Crystal record: Ba4Bi2S (I4/mmm)

Ba4Bi2S was modelled from Ba4Bi2O (I4mm) by replacing O by S.

How was it computed?
VASP relaxed the cell in HSE06, with PBE PAW potentials (S, Ba_sv_GW, Bi_d), a 520 eV cutoff, Gaussian smearing of 0.02 eV, 25% exact exchange screened at 0.2 1/Å, and energies, forces and stresses corrected to twice the k-points along each axis by r2SCAN's change. A copy was also relaxed with r2SCAN (VASP).

Computing times, on virtual CPUs of a shared Intel Xeon server
Method | k-points | One run
HSE06 (VASP) | 3×3×3 | not given
r2SCAN (VASP) | 5×5×5 | not given
rSCAN (GPAW) | 5×5×5 | 21 min on 4 CPUs
mBEEF (VASP) | 5×5×5 | not given
Hartree-Fock (VASP) | 3×3×3 | not given
One run is the wall time to compute the 7-atom cell from scratch, at fixed geometry with those k-points, plus any analysis of its bands, orbitals and charges, which differs between methods. Semilocal runs correct the energies, forces and stresses of HSE06 (VASP) for a coarse k-mesh, and a single run's time leaves them out.

A machine-learned potential finds that this structure, once disturbed, distorts and gains at least 42 meV per atom. Spin-orbit coupling is left out of the properties listed below, though the crystal holds Bi. The formation energy's elemental references include the S8 molecule. The HSE06 k-mesh is coarse, which can put its gap about 0.05 eV off.

What does the calculation predict?
Property | Method and value
Band gap (eV) | HSE06 gives 0.97, r2SCAN gives 0.91
Formation energy (eV/atom) | HSE06 gives −1.372, r2SCAN gives −1.448
Volume per atom (Å³) | HSE06 gives 44.68, r2SCAN gives 44.96

In HSE06 the valence edge is mainly Bi p; the conduction edge is mainly Bi s and Ba s. Hartree-Fock typically makes a semiconductor's gap 5.9 eV too wide. Hartree-Fock in the program VASP disagrees on the band gap, giving 5.43 eV. LDA in the program Quantum ESPRESSO disagrees on the band gap, giving 0.35 eV.

What is known of its stability?
At 0 K, local-orbital vdW-DF-cx in the program SIESTA finds a vibration that is very soft or unstable.

Where are the atoms?
{"space_group": "I4/mmm (No. 139)", "abc_angstrom": [5.827, 5.827, 18.428], "angles": [90, 90, 90], "sites": [["S", "2b", 0, 0, 0.5], ["Ba", "4e", 0, 0, 0.3225], ["Ba", "4c", 0, 0.5, 0], ["Bi", "4e", 0, 0, 0.133]]}